Relaxed structures: Cs2K2HgSb2

Films of Cs2K2HgSb2 with (11-20) faces were cut to different thicknesses. Each has the bulk's composition, and bare surfaces. Indices refer to the conventional cell of the ordered crystal (R-3m). The in-plane lattice was held at the bulk's, and all atoms relaxed.

Cs2K2HgSb2 (R-3m), relaxed in HSE06:
{"group": "R-3m", "cell": {"a": 6.227, "c": 32.01}, "sites": [["Cs", "6c", 0, 0, 0.2057], ["Hg", "3a", 0, 0, 0], ["K", "6c", 0, 0, 0.3845], ["Sb", "6c", 0, 0, 0.0832]]}

The (11-20) surface of Cs2K2HgSb2 (R-3m), 6.1 Å film, relaxed in HSE06:
14
Lattice="11.2625 -0.0223 0 -3.4248 10.2308 0 0 0 16.0494" pbc="T T F"
Cs 3.474 3 6.193
Cs 4.364 7.208 6.193
K 8.924 1.745 6.503
K -1.087 8.464 6.503
Sb 6.928 4.52 7.032
Sb 0.91 5.689 7.032
Hg -1.712 5.115 7.085
Hg 0 0 8.964
Sb 2.622 0.573 9.017
Sb 5.215 9.635 9.017
K 0.626 3.348 9.547
K 7.212 6.86 9.547
Cs 6.076 2.093 9.857
Cs 1.761 8.116 9.857

The (11-20) surface of Cs2K2HgSb2 (R-3m), 6.1 Å film, relaxed in PBEsol:
14
Lattice="11.0924 -0.0001 0 -3.3533 10.0172 0 0 0 16.0494" pbc="T T F"
Cs 3.451 2.944 6.232
Cs 4.288 7.073 6.232
K 8.861 1.732 6.506
K -1.122 8.285 6.506
Sb 6.809 4.439 7.043
Sb 0.93 5.578 7.043
Hg -1.677 5.009 7.141
Hg 0 0 8.909
Sb 2.607 0.569 9.007
Sb 5.132 9.448 9.007
K 0.555 3.277 9.544
K 7.184 6.74 9.544
Cs 5.965 2.064 9.817
Cs 1.774 7.953 9.817

The (11-20) surface of Cs2K2HgSb2 (R-3m), 6.1 Å film, relaxed in r2SCAN:
14
Lattice="11.2824 0.0163 0 -3.3959 10.1447 0 0 0 16.0494" pbc="T T F"
Cs 3.538 2.974 6.208
Cs 4.349 7.187 6.208
K 9.053 1.821 6.485
K -1.166 8.339 6.485
Sb 6.959 4.554 7.046
Sb 0.927 5.607 7.046
Hg -1.698 5.072 7.173
Hg 0 0 8.876
Sb 2.625 0.535 9.004
Sb 5.261 9.626 9.004
K 0.532 3.267 9.564
K 7.355 6.894 9.564
Cs 6.047 2.114 9.841
Cs 1.84 8.047 9.841

The (11-20) surface of Cs2K2HgSb2 (R-3m), 9.1 Å film, relaxed in HSE06:
21
Lattice="11.2625 -0.0223 0 -3.4248 10.2308 0 0 0 19.0988" pbc="T T F"
Cs 3.383 2.995 6.097
Cs 4.455 7.213 6.097
Hg -1.712 5.115 6.446
Sb 6.956 4.365 6.501
Sb 0.881 5.843 6.501
K 9.108 1.665 6.898
K -1.27 8.544 6.898
Hg 0 0 9.549
Sb 2.547 0.776 9.549
Cs 6.03 2.184 9.549
K 0.639 3.999 9.549
K 7.199 6.21 9.549
Cs 1.808 8.025 9.549
Sb 5.29 9.433 9.549
K 9.108 1.665 12.201
K -1.27 8.544 12.201
Sb 6.956 4.365 12.598
Sb 0.881 5.843 12.598
Hg -1.712 5.115 12.653
Cs 3.383 2.995 13.002
Cs 4.455 7.213 13.002

The (11-20) surface of Cs2K2HgSb2 (R-3m), 9.1 Å film, relaxed in PBEsol:
21
Lattice="11.0924 -0.0001 0 -3.3533 10.0172 0 0 0 19.0988" pbc="T T F"
Cs 3.36 2.931 6.206
Cs 4.379 7.086 6.206
Sb 6.84 4.273 6.546
Hg -1.677 5.009 6.538
Sb 0.899 5.744 6.546
K 9.036 1.642 6.929
K -1.297 8.375 6.929
Hg 0 0 9.549
Sb 2.53 0.792 9.549
Cs 5.96 2.134 9.549
K 0.57 3.922 9.549
K 7.169 6.095 9.549
Cs 1.779 7.883 9.549
Sb 5.21 9.225 9.549
K 9.036 1.642 12.169
K -1.297 8.375 12.169
Sb 6.84 4.273 12.553
Hg -1.677 5.009 12.561
Sb 0.899 5.744 12.553
Cs 3.36 2.931 12.892
Cs 4.379 7.086 12.892

The (11-20) surface of Cs2K2HgSb2 (R-3m), 9.1 Å film, relaxed in r2SCAN:
21
Lattice="11.2824 0.0163 0 -3.3959 10.1447 0 0 0 19.0988" pbc="T T F"
Cs 3.44 2.963 6.124
Cs 4.447 7.198 6.124
Sb 6.993 4.361 6.512
Hg -1.698 5.072 6.517
Sb 0.893 5.8 6.512
K 9.239 1.713 6.92
K -1.353 8.448 6.92
Hg 0 0 9.549
Sb 2.542 0.79 9.549
Cs 6.051 2.169 9.549
K 0.598 3.967 9.549
K 7.289 6.194 9.549
Cs 1.836 7.992 9.549
Sb 5.345 9.371 9.549
K 9.239 1.713 12.179
K -1.353 8.448 12.179
Sb 6.993 4.361 12.586
Hg -1.698 5.072 12.582
Sb 0.893 5.8 12.586
Cs 3.44 2.963 12.975
Cs 4.447 7.198 12.975

The (11-20) surface of Cs2K2HgSb2 (R-3m), 12.2 Å film, relaxed in HSE06:
28
Lattice="11.2625 -0.0223 0 -3.4248 10.2308 0 0 0 22.1483" pbc="T T F"
Cs 3.38 3.023 6.139
Cs 4.458 7.186 6.139
Sb 6.966 4.365 6.632
Hg -1.712 5.115 6.586
Sb 0.872 5.844 6.632
K 9.118 1.638 6.731
K -1.28 8.571 6.731
Sb 2.54 0.814 9.309
Sb 5.298 9.395 9.309
Hg 0 0 9.361
Cs 6.168 2.125 9.606
K 0.501 3.939 9.617
K 7.337 6.269 9.617
Cs 1.67 8.084 9.606
K 9.05 1.154 12.531
Cs 3.382 2.968 12.542
Cs 4.455 7.24 12.542
K -1.212 9.055 12.531
Sb 7.01 4.279 12.839
Hg -1.712 5.115 12.787
Sb 0.827 5.929 12.839
K 0.432 3.456 15.417
K 7.405 6.753 15.417
Sb 2.584 0.728 15.516
Sb 5.253 9.48 15.516
Hg 0 0 15.562
Cs 6.17 2.071 16.009
Cs 1.667 8.138 16.009

The (11-20) surface of Cs2K2HgSb2 (R-3m), 12.2 Å film, relaxed in PBEsol:
28
Lattice="11.0924 -0.0001 0 -3.3533 10.0172 0 0 0 22.1483" pbc="T T F"
Cs 3.363 2.96 6.25
Cs 4.376 7.057 6.25
Sb 6.845 4.287 6.714
Hg -1.677 5.009 6.714
Sb 0.894 5.73 6.714
K 9.042 1.627 6.798
K -1.303 8.39 6.798
Sb 2.525 0.814 9.342
Sb 5.214 9.204 9.342
Hg 0 0 9.386
Cs 6.068 2.087 9.645
Cs 1.671 7.93 9.645
K 0.44 3.847 9.661
K 7.299 6.17 9.661
K 8.976 1.161 12.488
Cs 3.348 2.921 12.504
Cs 4.392 7.096 12.504
K -1.237 8.856 12.488
Sb 6.891 4.195 12.806
Hg -1.677 5.009 12.763
Sb 0.848 5.822 12.806
Hg 0 0 15.434
Sb 2.571 0.721 15.434
K 0.374 3.381 15.35
K 7.365 6.636 15.35
Sb 5.168 9.296 15.434
Cs 6.052 2.049 15.899
Cs 1.687 7.968 15.899

The (11-20) surface of Cs2K2HgSb2 (R-3m), 12.2 Å film, relaxed in r2SCAN:
28
Lattice="11.2824 0.0163 0 -3.3959 10.1447 0 0 0 22.1483" pbc="T T F"
Cs 3.44 2.998 6.162
Cs 4.446 7.163 6.162
Sb 7 4.37 6.668
Hg -1.698 5.072 6.686
Sb 0.886 5.791 6.668
K 9.259 1.696 6.77
K -1.372 8.465 6.77
Sb 2.534 0.819 9.317
Sb 5.352 9.342 9.317
Hg 0 0 9.379
Cs 6.166 2.116 9.621
Cs 1.721 8.044 9.621
K 0.444 3.895 9.653
K 7.442 6.266 9.653
K 9.14 1.194 12.495
Cs 3.419 2.972 12.527
Cs 4.468 7.189 12.527
K -1.254 8.967 12.495
Sb 7.05 4.27 12.831
Hg -1.698 5.072 12.769
Sb 0.837 5.891 12.831
K 0.326 3.393 15.378
K 7.561 6.768 15.378
Hg 0 0 15.462
Sb 2.584 0.718 15.48
Sb 5.302 9.443 15.48
Cs 6.144 2.091 15.986
Cs 1.742 8.07 15.986

The (11-20) surface of Cs2K2HgSb2 (R-3m), 15.2 Å film, relaxed in HSE06:
35
Lattice="11.2625 -0.0223 0 -3.4248 10.2308 0 0 0 25.1977" pbc="T T F"
Cs 3.378 3.015 6.094
Cs 4.46 7.194 6.094
Hg -1.712 5.115 6.448
Sb 6.967 4.35 6.511
Sb 0.87 5.858 6.511
K 9.126 1.636 6.754
K -1.288 8.573 6.754
Hg 0 0 9.421
Sb 2.535 0.813 9.374
Sb 5.302 9.395 9.374
Cs 6.144 2.12 9.518
K 0.5 3.967 9.505
K 7.338 6.241 9.505
Cs 1.693 8.088 9.518
K 9.1 1.209 12.599
Cs 3.279 2.96 12.599
Sb 7.011 4.262 12.599
Hg -1.712 5.115 12.599
Sb 0.826 5.946 12.599
Cs 4.558 7.248 12.599
K -1.263 8.999 12.599
Cs 6.144 2.12 15.68
K 0.5 3.967 15.692
K 7.338 6.241 15.692
Cs 1.693 8.088 15.68
Hg 0 0 15.777
Sb 2.535 0.813 15.823
Sb 5.302 9.395 15.823
K 9.126 1.636 18.444
K -1.288 8.573 18.444
Sb 6.967 4.35 18.687
Sb 0.87 5.858 18.687
Hg -1.712 5.115 18.75
Cs 3.378 3.015 19.104
Cs 4.46 7.194 19.104

The (11-20) surface of Cs2K2HgSb2 (R-3m), 15.2 Å film, relaxed in PBEsol:
35
Lattice="11.0924 -0.0001 0 -3.3533 10.0172 0 0 0 25.1977" pbc="T T F"
Cs 3.357 2.951 6.246
Cs 4.382 7.067 6.246
Sb 6.847 4.271 6.622
Hg -1.677 5.009 6.604
Sb 0.892 5.746 6.622
K 9.045 1.62 6.846
K -1.306 8.397 6.846
Sb 2.521 0.813 9.439
Sb 5.218 9.204 9.439
Hg 0 0 9.478
Cs 6.05 2.081 9.579
K 0.437 3.869 9.576
K 7.302 6.148 9.576
Cs 1.689 7.936 9.579
K 9.032 1.213 12.599
Cs 3.269 2.912 12.599
Sb 6.893 4.179 12.599
Hg -1.677 5.009 12.599
Sb 0.846 5.838 12.599
Cs 4.47 7.105 12.599
K -1.293 8.805 12.599
Cs 6.05 2.081 15.619
K 0.437 3.869 15.621
K 7.302 6.148 15.621
Cs 1.689 7.936 15.619
Hg 0 0 15.72
Sb 2.521 0.813 15.758
Sb 5.218 9.204 15.758
K 9.045 1.62 18.352
K -1.306 8.397 18.352
Sb 6.847 4.271 18.576
Hg -1.677 5.009 18.594
Sb 0.892 5.746 18.576
Cs 3.357 2.951 18.952
Cs 4.382 7.067 18.952

The (11-20) surface of Cs2K2HgSb2 (R-3m), 15.2 Å film, relaxed in r2SCAN:
35
Lattice="11.2824 0.0163 0 -3.3959 10.1447 0 0 0 25.1977" pbc="T T F"
Cs 3.435 2.985 6.135
Cs 4.451 7.176 6.135
Hg -1.698 5.072 6.548
Sb 7.001 4.36 6.553
Sb 0.886 5.801 6.553
K 9.256 1.691 6.799
K -1.369 8.47 6.799
Sb 2.532 0.814 9.398
Sb 5.355 9.347 9.398
Hg 0 0 9.45
Cs 6.144 2.114 9.533
K 0.44 3.914 9.546
K 7.446 6.247 9.546
Cs 1.742 8.047 9.533
K 9.213 1.252 12.599
Cs 3.339 2.958 12.599
Sb 7.051 4.254 12.599
Hg -1.698 5.072 12.599
Sb 0.836 5.907 12.599
Cs 4.547 7.203 12.599
K -1.327 8.909 12.599
Hg 0 0 15.748
Cs 6.144 2.114 15.665
K 0.44 3.914 15.652
K 7.446 6.247 15.652
Cs 1.742 8.047 15.665
Sb 2.532 0.814 15.8
Sb 5.355 9.347 15.8
K 9.256 1.691 18.398
K -1.369 8.47 18.398
Sb 7.001 4.36 18.645
Hg -1.698 5.072 18.65
Sb 0.886 5.801 18.645
Cs 3.435 2.985 19.063
Cs 4.451 7.176 19.063
